Relaxed structures: Ce4AuCdCu2

In Ce4AuCdCu2, every Cd atom was replaced by Zn or Pd. Each began in the structure of Ce4AuCdCu2, and the atoms and the lattice relaxed within its symmetry.

Ce4AuZnCu2 (Pmmm), held on the lattice of Ce4AuCdCu2, spin-polarized, relaxed in PBE (VASP):
{"group": "Pmmm", "cell": {"a": 4.27, "b": 6.466, "c": 6.549}, "sites": [["Au", "1e", 0, 0.5, 0], ["Ce", "4v", 0.5, 0.2498, 0.2789], ["Cu", "1c", 0, 0, 0.5], ["Cu", "1g", 0, 0.5, 0.5], ["Zn", "1a", 0, 0, 0]]}
